Relaxed structures: Ti2MoAl3

Films of Ti2MoAl3 with (100) faces were cut to different thicknesses. Each has the bulk's composition, and bare surfaces. Indices refer to the conventional cell of the ordered crystal (Cmmm). The in-plane lattice was held at the bulk's, and all atoms relaxed.

The (100) surface of Ti2MoAl3 (Cmmm), 4.1 Å film, relaxed in r2SCAN:
12
Lattice="10.9119 0 0 0 4.2171 0 0 0 15.0281" pbc="T T F"
Al 0 2.109 6.373
Ti 1.79 0 6.503
Ti 9.122 0 6.503
Al 3.731 2.109 6.598
Al 7.181 2.109 6.598
Mo 5.456 0 6.708
Mo 0 0 8.32
Al 1.725 2.109 8.43
Al 9.187 2.109 8.43
Ti 3.666 0 8.525
Ti 7.246 0 8.525
Al 5.456 2.109 8.655

The (100) surface of Ti2MoAl3 (Cmmm), 4.1 Å film, relaxed in PBEsol:
12
Lattice="10.8283 0 0 0 4.1959 0 0 0 15.0281" pbc="T T F"
Al 0 2.098 6.368
Ti 1.781 0 6.515
Ti 9.047 0 6.515
Al 3.705 2.098 6.582
Al 7.123 2.098 6.582
Mo 5.414 0 6.723
Mo 0 0 8.306
Al 1.709 2.098 8.446
Al 9.119 2.098 8.446
Ti 3.633 0 8.513
Ti 7.195 0 8.513
Al 5.414 2.098 8.66

The (100) surface of Ti2MoAl3 (Cmmm), 6.1 Å film, relaxed in r2SCAN:
18
Lattice="10.9119 0 0 0 4.2171 0 0 0 17.0562" pbc="T T F"
Al 0 2.109 6.502
Al 3.686 2.109 6.478
Al 7.225 2.109 6.478
Ti 1.793 0 6.57
Mo 5.456 0 6.56
Ti 9.118 0 6.57
Mo 0 0 8.528
Ti 3.769 0 8.528
Ti 7.143 0 8.528
Al 1.82 2.109 8.528
Al 5.456 2.109 8.528
Al 9.092 2.109 8.528
Ti 1.793 0 10.486
Mo 5.456 0 10.496
Ti 9.118 0 10.486
Al 0 2.109 10.554
Al 3.686 2.109 10.578
Al 7.225 2.109 10.578

The (100) surface of Ti2MoAl3 (Cmmm), 6.1 Å film, relaxed in PBEsol:
18
Lattice="10.8283 0 0 0 4.1959 0 0 0 17.0562" pbc="T T F"
Al 0 2.098 6.494
Al 3.657 2.098 6.468
Al 7.172 2.098 6.468
Ti 1.784 0 6.6
Mo 5.414 0 6.589
Ti 9.044 0 6.6
Mo 0 0 8.528
Ti 3.731 0 8.528
Ti 7.097 0 8.528
Al 1.807 2.098 8.528
Al 5.414 2.098 8.528
Al 9.022 2.098 8.528
Ti 1.784 0 10.456
Mo 5.414 0 10.467
Ti 9.044 0 10.456
Al 0 2.098 10.562
Al 3.657 2.098 10.588
Al 7.172 2.098 10.588

The (100) surface of Ti2MoAl3 (Cmmm), 8.1 Å film, relaxed in r2SCAN:
24
Lattice="10.9119 0 0 0 4.2171 0 0 0 19.0843" pbc="T T F"
Ti 1.792 0 6.54
Ti 9.12 0 6.54
Al 0 2.109 6.459
Al 3.691 2.109 6.498
Al 7.221 2.109 6.498
Mo 5.456 0 6.624
Mo 0 0 8.458
Ti 3.719 0 8.519
Ti 7.193 0 8.519
Al 1.796 2.109 8.473
Al 5.456 2.109 8.541
Al 9.116 2.109 8.473
Al 0 2.109 10.543
Ti 1.737 0 10.566
Mo 5.456 0 10.626
Ti 9.175 0 10.566
Al 3.66 2.109 10.612
Al 7.252 2.109 10.612
Mo 0 0 12.46
Ti 3.664 0 12.544
Ti 7.248 0 12.544
Al 1.765 2.109 12.587
Al 5.456 2.109 12.625
Al 9.147 2.109 12.587

The (100) surface of Ti2MoAl3 (Cmmm), 8.1 Å film, relaxed in PBEsol:
24
Lattice="10.8283 0 0 0 4.1959 0 0 0 19.0843" pbc="T T F"
Al 0 2.098 6.452
Al 3.663 2.098 6.489
Al 7.165 2.098 6.489
Ti 1.778 0 6.567
Ti 9.051 0 6.567
Mo 5.414 0 6.655
Mo 0 0 8.467
Ti 3.688 0 8.528
Ti 7.141 0 8.528
Al 1.785 2.098 8.479
Al 5.414 2.098 8.545
Al 9.043 2.098 8.479
Al 0 2.098 10.539
Ti 1.727 0 10.556
Mo 5.414 0 10.617
Ti 9.102 0 10.556
Al 3.629 2.098 10.606
Al 7.199 2.098 10.606
Mo 0 0 12.43
Ti 3.637 0 12.517
Ti 7.192 0 12.517
Al 1.751 2.098 12.595
Al 5.414 2.098 12.632
Al 9.077 2.098 12.595
